Relaxed structures: CaGeIn4S8

In CaGeIn4S8, every S atom was replaced by O or Se. Each began in the structure of CaGeIn4S8, and the atoms and the lattice relaxed within its symmetry.

CaGeIn4S8 (R3m), relaxed in r2SCAN:
{"group": "R3m", "cell": {"a": 7.876, "c": 18.903}, "sites": [["Ca", "3a", 0, 0, 0.0031], ["Ge", "3a", 0, 0, 0.6289], ["In", "3a", 0, 0, 0.2373], ["In", "9b", 0.1704, 0.3408, 0.4547], ["S", "3a", 0, 0, 0.376], ["S", "3a", 0, 0, 0.8621], ["S", "9b", 0.0383, 0.5192, 0.3758], ["S", "9b", 0.1742, 0.3484, 0.1967]]}

CaGeIn4S8 (R3m), relaxed in PBEsol:
{"group": "R3m", "cell": {"a": 7.847, "c": 18.624}, "sites": [["Ca", "3a", 0, 0, 0.0044], ["Ge", "3a", 0, 0, 0.6261], ["In", "3a", 0, 0, 0.2369], ["In", "9b", 0.1706, 0.3412, 0.4542], ["S", "3a", 0, 0, 0.3769], ["S", "3a", 0, 0, 0.8623], ["S", "9b", 0.038, 0.519, 0.3749], ["S", "9b", 0.1759, 0.3519, 0.1985]]}

CaGeIn4S8 (R3m), relaxed in HSE06:
{"group": "R3m", "cell": {"a": 7.864, "c": 18.92}, "sites": [["Ca", "3a", 0, 0, 0.003], ["Ge", "3a", 0, 0, 0.6292], ["In", "3a", 0, 0, 0.2373], ["In", "9b", 0.1705, 0.341, 0.4548], ["S", "3a", 0, 0, 0.376], ["S", "3a", 0, 0, 0.8618], ["S", "9b", 0.0391, 0.5196, 0.3764], ["S", "9b", 0.1739, 0.3478, 0.1962]]}

CaGeIn4O8 (R3m), relaxed in HSE06:
{"group": "R3m", "cell": {"a": 6.657, "c": 15.159}, "sites": [["Ca", "3a", 0, 0, 0.0328], ["Ge", "3a", 0, 0, 0.6348], ["In", "3a", 0, 0, 0.2476], ["In", "9b", 0.1687, 0.3374, 0.4642], ["O", "3a", 0, 0, 0.382], ["O", "3a", 0, 0, 0.8714], ["O", "9b", 0.0367, 0.5183, 0.8381], ["O", "9b", 0.0666, 0.5333, 0.3712]]}

CaGeIn4Se8 (R3m), relaxed in PBEsol:
{"group": "R3m", "cell": {"a": 8.199, "c": 19.636}, "sites": [["Ca", "3a", 0, 0, 0.0009], ["Ge", "3a", 0, 0, 0.627], ["In", "3a", 0, 0, 0.2363], ["In", "9b", 0.17, 0.3399, 0.4536], ["Se", "3a", 0, 0, 0.377], ["Se", "3a", 0, 0, 0.8609], ["Se", "9b", 0.0349, 0.5174, 0.375], ["Se", "9b", 0.1787, 0.3573, 0.2005]]}

CaGeIn4Se8 (R3m), relaxed in HSE06:
{"group": "R3m", "cell": {"a": 8.221, "c": 19.927}, "sites": [["Ca", "3a", 0, 0, 0.9995], ["Ge", "3a", 0, 0, 0.6297], ["In", "3a", 0, 0, 0.2352], ["In", "9b", 0.17, 0.3399, 0.4538], ["Se", "3a", 0, 0, 0.376], ["Se", "3a", 0, 0, 0.8602], ["Se", "9b", 0.0351, 0.5176, 0.3766], ["Se", "9b", 0.1773, 0.3546, 0.1991]]}

CaGeIn4Se8 (R3m), held on the lattice of CaGeIn4S8, relaxed in r2SCAN (doubtful: a control may not isolate what it is meant to, or may not be quite as described):
{"group": "R3m", "cell": {"a": 7.876, "c": 18.902}, "sites": [["Ca", "3a", 0, 0, 0.0871], ["Ge", "3a", 0, 0, 0.6094], ["In", "3a", 0, 0, 0.2574], ["In", "9b", 0.1846, 0.3691, 0.4469], ["Se", "3a", 0, 0, 0.3894], ["Se", "3a", 0, 0, 0.8695], ["Se", "9b", 0.0043, 0.5021, 0.8567], ["Se", "9b", 0.0223, 0.5111, 0.3552]]}

CaGeIn4Se8 (R3m), held on the lattice of CaGeIn4S8, relaxed in PBEsol (doubtful: a control may not isolate what it is meant to, or may not be quite as described):
{"group": "R3m", "cell": {"a": 7.847, "c": 18.624}, "sites": [["Ca", "3a", 0, 0, 0.0879], ["Ge", "3a", 0, 0, 0.6066], ["In", "3a", 0, 0, 0.2594], ["In", "9b", 0.1864, 0.3728, 0.4462], ["Se", "3a", 0, 0, 0.3932], ["Se", "3a", 0, 0, 0.8719], ["Se", "9b", 0.0044, 0.5022, 0.8573], ["Se", "9b", 0.0198, 0.5099, 0.3532]]}

CaGeIn4Se8 (R3m), held on the lattice of CaGeIn4S8, relaxed in HSE06 (doubtful: a control may not isolate what it is meant to, or may not be quite as described):
{"group": "R3m", "cell": {"a": 7.864, "c": 18.921}, "sites": [["Ca", "3a", 0, 0, 0.0872], ["Ge", "3a", 0, 0, 0.6091], ["In", "3a", 0, 0, 0.2576], ["In", "9b", 0.1849, 0.3698, 0.4468], ["Se", "3a", 0, 0, 0.3897], ["Se", "3a", 0, 0, 0.8691], ["Se", "9b", 0.0046, 0.5023, 0.8565], ["Se", "9b", 0.0233, 0.5116, 0.3555]]}
